Relaxed structures: Mg2Ni

Hydrostatic pressure was applied to Mg2Ni. The atoms and the lattice relaxed at each pressure.

Mg2Ni (P6222), at 5 GPa, relaxed in PBE (VASP):
{"group": "P6_222", "cell": {"a": 5.083, "c": 12.916}, "sites": [["Mg", "6f", 0, 0.5, 0.5523], ["Mg", "6i", 0.1654, 0.3308, 0], ["Ni", "3b", 0, 0, "1/6"], ["Ni", "3d", 0, 0.5, "1/6"]]}

Mg2Ni (P6222), at 5 GPa, relaxed in r2SCAN (VASP):
{"group": "P6_222", "cell": {"a": 5.042, "c": 12.811}, "sites": [["Mg", "6f", 0, 0.5, 0.5524], ["Mg", "6i", 0.1653, 0.3306, 0], ["Ni", "3b", 0, 0, "1/6"], ["Ni", "3d", 0, 0.5, "1/6"]]}

Mg2Ni (P6222), at 10 GPa, relaxed in PBE (VASP):
{"group": "P6_222", "cell": {"a": 4.994, "c": 12.697}, "sites": [["Mg", "6f", 0, 0.5, 0.5534], ["Mg", "6i", 0.1661, 0.3323, 0], ["Ni", "3b", 0, 0, "1/6"], ["Ni", "3d", 0, 0.5, "1/6"]]}

Mg2Ni (P6222), at 10 GPa, relaxed in r2SCAN (VASP):
{"group": "P6_222", "cell": {"a": 4.959, "c": 12.601}, "sites": [["Mg", "6f", 0, 0.5, 0.5533], ["Mg", "6i", 0.166, 0.332, 0], ["Ni", "3b", 0, 0, "1/6"], ["Ni", "3d", 0, 0.5, "1/6"]]}

Mg2Ni (P6222), at 15 GPa, relaxed in PBE (VASP):
{"group": "P6_222", "cell": {"a": 4.921, "c": 12.515}, "sites": [["Mg", "6f", 0, 0.5, 0.5543], ["Mg", "6i", 0.1667, 0.3334, 0], ["Ni", "3b", 0, 0, "1/6"], ["Ni", "3d", 0, 0.5, "1/6"]]}

Mg2Ni (P6222), at 15 GPa, relaxed in r2SCAN (VASP):
{"group": "P6_222", "cell": {"a": 4.891, "c": 12.426}, "sites": [["Mg", "6f", 0, 0.5, 0.5541], ["Mg", "6i", 0.1665, 0.333, 0], ["Ni", "3b", 0, 0, "1/6"], ["Ni", "3d", 0, 0.5, "1/6"]]}

Mg2Ni (P6222), at 20 GPa, relaxed in PBE (VASP):
{"group": "P6_222", "cell": {"a": 4.859, "c": 12.359}, "sites": [["Mg", "6f", 0, 0.5, 0.555], ["Mg", "6i", 0.1672, 0.3344, 0], ["Ni", "3b", 0, 0, "1/6"], ["Ni", "3d", 0, 0.5, "1/6"]]}

Mg2Ni (P6222), at 20 GPa, relaxed in r2SCAN (VASP):
{"group": "P6_222", "cell": {"a": 4.833, "c": 12.276}, "sites": [["Mg", "6f", 0, 0.5, 0.5547], ["Mg", "6i", 0.167, 0.3339, 0], ["Ni", "3b", 0, 0, "1/6"], ["Ni", "3d", 0, 0.5, "1/6"]]}
